Relaxed structures: NbRu2Pt

In NbRu2Pt, one Nb atom in 8 was replaced by Mo or Ta. All runs used one cell of 32 atoms, in which the atoms and the lattice relaxed.

NbRu2Pt (P4/mmm), relaxed in r2SCAN+rVV10:
{"group": "P4/mmm", "cell": {"a": 3.908, "c": 3.835}, "sites": [["Nb", "1a", 0, 0, 0], ["Pt", "1c", 0.5, 0.5, 0], ["Ru", "2e", 0, 0.5, 0.5]]}

NbRu2Pt (P4/mmm), relaxed in HSE06:
{"group": "P4/mmm", "cell": {"a": 3.901, "c": 3.82}, "sites": [["Nb", "1a", 0, 0, 0], ["Pt", "1c", 0.5, 0.5, 0], ["Ru", "2e", 0, 0.5, 0.5]]}

Mo substituting for Nb in NbRu2Pt (P4/mmm), 1 in 8, relaxed in r2SCAN:
{"group": "I4/mmm", "cell": {"a": 7.834, "c": 15.341}, "sites": [["Mo", "2a", 0, 0, 0], ["Nb", "2b", 0, 0, 0.5], ["Nb", "4c", 0, 0.5, 0], ["Nb", "4d", 0, 0.5, 0.25], ["Nb", "4e", 0, 0, 0.2515], ["Pt", "8f", 0.25, 0.25, 0.25], ["Pt", "8h", 0.2484, 0.2484, 0], ["Ru", "16n", 0, 0.2462, 0.124], ["Ru", "16n", 0, 0.2507, 0.3752]]}

Mo substituting for Nb in NbRu2Pt (P4/mmm), 1 in 8, relaxed in PBEsol:
{"group": "I4/mmm", "cell": {"a": 7.791, "c": 15.261}, "sites": [["Mo", "2a", 0, 0, 0], ["Nb", "2b", 0, 0, 0.5], ["Nb", "4c", 0, 0.5, 0], ["Nb", "4d", 0, 0.5, 0.25], ["Nb", "4e", 0, 0, 0.2514], ["Pt", "8f", 0.25, 0.25, 0.25], ["Pt", "8h", 0.2484, 0.2484, 0], ["Ru", "16n", 0, 0.2466, 0.1241], ["Ru", "16n", 0, 0.2506, 0.3752]]}

Mo substituting for Nb in NbRu2Pt (P4/mmm), 1 in 8, relaxed in r2SCAN+rVV10:
{"group": "I4/mmm", "cell": {"a": 7.812, "c": 15.298}, "sites": [["Mo", "2a", 0, 0, 0], ["Nb", "2b", 0, 0, 0.5], ["Nb", "4c", 0, 0.5, 0], ["Nb", "4d", 0, 0.5, 0.25], ["Nb", "4e", 0, 0, 0.2515], ["Pt", "8f", 0.25, 0.25, 0.25], ["Pt", "8h", 0.2485, 0.2485, 0], ["Ru", "16n", 0, 0.2461, 0.124], ["Ru", "16n", 0, 0.2505, 0.3752]]}

Mo substituting for Nb in NbRu2Pt (P4/mmm), 1 in 8, relaxed in HSE06:
{"group": "I4/mmm", "cell": {"a": 7.796, "c": 15.238}, "sites": [["Mo", "2a", 0, 0, 0], ["Nb", "2b", 0, 0, 0.5], ["Nb", "4c", 0, 0.5, 0], ["Nb", "4d", 0, 0.5, 0.25], ["Nb", "4e", 0, 0, 0.2516], ["Pt", "8f", 0.25, 0.25, 0.25], ["Pt", "8h", 0.2486, 0.2486, 0], ["Ru", "16n", 0, 0.2462, 0.124], ["Ru", "16n", 0, 0.2509, 0.3752]]}

Ta substituting for Nb in NbRu2Pt (P4/mmm), 1 in 8, relaxed in r2SCAN:
{"group": "I4/mmm", "cell": {"a": 7.837, "c": 15.385}, "sites": [["Nb", "2b", 0, 0, 0.5], ["Nb", "4c", 0, 0.5, 0], ["Nb", "4d", 0, 0.5, 0.25], ["Nb", "4e", 0, 0, 0.2502], ["Pt", "8f", 0.25, 0.25, 0.25], ["Pt", "8h", 0.2497, 0.2497, 0], ["Ru", "16n", 0, 0.2497, 0.125], ["Ru", "16n", 0, 0.2498, 0.3751], ["Ta", "2a", 0, 0, 0]]}

Ta substituting for Nb in NbRu2Pt (P4/mmm), 1 in 8, relaxed in PBEsol:
{"group": "I4/mmm", "cell": {"a": 7.795, "c": 15.303}, "sites": [["Nb", "2b", 0, 0, 0.5], ["Nb", "4c", 0, 0.5, 0], ["Nb", "4d", 0, 0.5, 0.25], ["Nb", "4e", 0, 0, 0.2502], ["Pt", "8f", 0.25, 0.25, 0.25], ["Pt", "8h", 0.2498, 0.2498, 0], ["Ru", "16n", 0, 0.2499, 0.3751], ["Ru", "16n", 0, 0.2499, 0.1251], ["Ta", "2a", 0, 0, 0]]}

Ta substituting for Nb in NbRu2Pt (P4/mmm), 1 in 8, relaxed in r2SCAN+rVV10:
{"group": "I4/mmm", "cell": {"a": 7.814, "c": 15.343}, "sites": [["Nb", "2b", 0, 0, 0.5], ["Nb", "4c", 0, 0.5, 0], ["Nb", "4d", 0, 0.5, 0.25], ["Nb", "4e", 0, 0, 0.2502], ["Pt", "8f", 0.25, 0.25, 0.25], ["Pt", "8h", 0.2497, 0.2497, 0], ["Ru", "16n", 0, 0.2496, 0.125], ["Ru", "16n", 0, 0.2498, 0.3751], ["Ta", "2a", 0, 0, 0]]}

Ta substituting for Nb in NbRu2Pt (P4/mmm), 1 in 8, relaxed in HSE06:
{"group": "I4/mmm", "cell": {"a": 7.801, "c": 15.285}, "sites": [["Nb", "2b", 0, 0, 0.5], ["Nb", "4c", 0, 0.5, 0], ["Nb", "4d", 0, 0.5, 0.25], ["Nb", "4e", 0, 0, 0.2501], ["Pt", "8f", 0.25, 0.25, 0.25], ["Pt", "8h", 0.2499, 0.2499, 0], ["Ru", "16n", 0, 0.2499, 0.3751], ["Ru", "16n", 0, 0.25, 0.1251], ["Ta", "2a", 0, 0, 0]]}
